Monoclinic Eu2Re3B6 from first principles

The starting structure is that of Ce2Re3B6 (C2/c), with Ce replaced by Eu.

VASP relaxed the atoms and the lattice in PBE+U, with PBE PAW potentials (B, Eu, Re), a 520 eV cutoff, Gaussian smearing of 0.1 eV, U = 6 eV on Eu f and 5×5×4 k-points along the computed cell's own vectors. The spins are collinear and spin–orbit coupling is left out, so no moment has an orbital part. An atom's moment is the part within a sphere round it, so the atoms' moments needn't add up to the cell's. In a test, a search of spin orders like the one below ended with antiparallel spins for three in four known antiferromagnets, and with parallel ones for seven in eight ferromagnets.

Computing times, on virtual CPUs of a shared Intel Xeon server
Method | k-points | Work | Runs | Total CPU time
PBE+U (VASP) | 5×5×4 | 1 cell of 22 atoms, relaxed | 7 | 34 h
A total includes any relaxation, mostly from another method's geometry, and further runs for band edges, spin states, other properties or references, whose cells and meshes can differ.

The PBE+U formation energy is against the pure elements, each relaxed by the same method, and has no fitted corrections. In a test on known compounds, such values lay typically 0.05 eV per atom from measured enthalpies, and over 0.18 in one case of ten. It doesn't show whether the crystal is stable against other compounds.

The crystal is monoclinic (C2/c). Its 22-atom cell in extended XYZ format, in Å:
22
Lattice="3.4029 -5.3077 0.0271 3.4029 5.3077 0.0271 -0.0808 0 7.6056" pbc="T T T"
B 5.418 -0.438 2.824
B 1.348 -0.438 1.033
B 1.307 0.438 4.835
B 5.377 0.438 6.627
B 4.278 -2.281 0.185
B 2.487 -2.281 3.672
B 2.447 2.281 7.474
B 4.238 2.281 3.988
B 4.029 -0.487 7.388
B 2.656 -0.487 4.075
B 2.696 0.487 0.272
B 4.069 0.487 3.585
Eu 4.967 1.888 1.335
Eu 1.799 1.888 2.522
Eu 1.758 -1.888 6.324
Eu 4.926 -1.888 5.138
Re 3.383 -0.869 1.928
Re 3.342 0.869 5.731
Re 0.675 -0.955 3.128
Re 6.091 -0.955 0.729
Re 6.05 0.955 4.532
Re 0.634 0.955 6.931

Spin moments in μB, in the same order of atoms:
PBE+U: 0.01 −0.01 0.01 −0.01 −0.01 0.01 −0.01 0.01 0.00 0.00 0.00 0.00 6.61 −6.61 6.61 −6.61 0.00 0.00 0.04 −0.04 0.04 −0.04

Net spin moment of the 22-atom cell: PBE+U gives 0.00 μB
Formation energy: PBE+U gives −0.264 eV/atom
Volume: PBE+U gives 12.49 Å³ per atom

In PBE+U the state given has antiparallel spins that cancel, and no gap or one of under 0.1 eV. Its spins started with sizes of 7 μB on Eu. The crystal was first relaxed from a start with parallel spins, and two other patterns of signs were then tried at that geometry. The lower lay 2 meV per atom of Eu below the first state, so it was relaxed in its turn and is the one given. The first had parallel spins, with a net moment of 27.28 μB for this cell. So small a difference leaves the true order open. The relaxation kept the symmetry of the atoms and their starting spins. Any distortions of under 0.02 Å were then averaged out.